Relaxed structures: RhCo5Ni

In RhCo5Ni, a fraction x of the Rh atoms was replaced by Ir. Every composition used one cell of 14 atoms with 2 of these sites, and the atoms and the lattice relaxed.

RhCo5Ni (Cm), spin-polarized, relaxed in PBEsol (VASP):
{"group": "Cm", "cell": {"a": 4.342, "b": 2.513, "c": 14.203, "beta": 95.98}, "sites": [["Co", "2a", 0.2131, 0.5, 0.1389], ["Co", "2a", 0.2865, 0, 0.8603], ["Co", "2a", 0.3596, 0.5, 0.5792], ["Co", "2a", 0.4256, 0, 0.2763], ["Co", "2a", 0.4996, 0.5, 0.9978], ["Ni", "2a", 0.0727, 0.5, 0.7189], ["Rh", "2a", 0.1431, 0, 0.4287]]}

IrCo5Ni (Cm), spin-polarized, relaxed in PBEsol (VASP):
{"group": "Cm", "cell": {"a": 4.384, "b": 2.536, "c": 14.148, "beta": 96.0}, "sites": [["Co", "2a", 0.2129, 0.5, 0.1385], ["Co", "2a", 0.2868, 0, 0.8604], ["Co", "2a", 0.3599, 0.5, 0.5799], ["Co", "2a", 0.4251, 0, 0.2757], ["Co", "2a", 0.4993, 0.5, 0.9977], ["Ir", "2a", 0.1429, 0, 0.4286], ["Ni", "2a", 0.0731, 0.5, 0.7192]]}
